Relaxed structures: SiC

In SiC, a fraction x of the C atoms was replaced by Ge. Every composition used one cell of 8 atoms with 4 of these sites, and the atoms and the lattice relaxed.

Si2GeC (P-4m2), relaxed in r2SCAN (VASP):
{"group": "P-4m2", "cell": {"a": 3.453, "c": 5.054}, "sites": [["C", "1c", 0.5, 0.5, 0.5], ["Ge", "1a", 0, 0, 0], ["Si", "2g", 0, 0.5, 0.3005]]}

Si4Ge3C (P-43m), relaxed in r2SCAN (VASP):
{"group": "P-43m", "cell": {"a": 5.242}, "sites": [["C", "1b", 0.5, 0.5, 0.5], ["Ge", "3d", 0, 0, 0.5], ["Si", "4e", 0.2771, 0.2771, 0.2771]]}
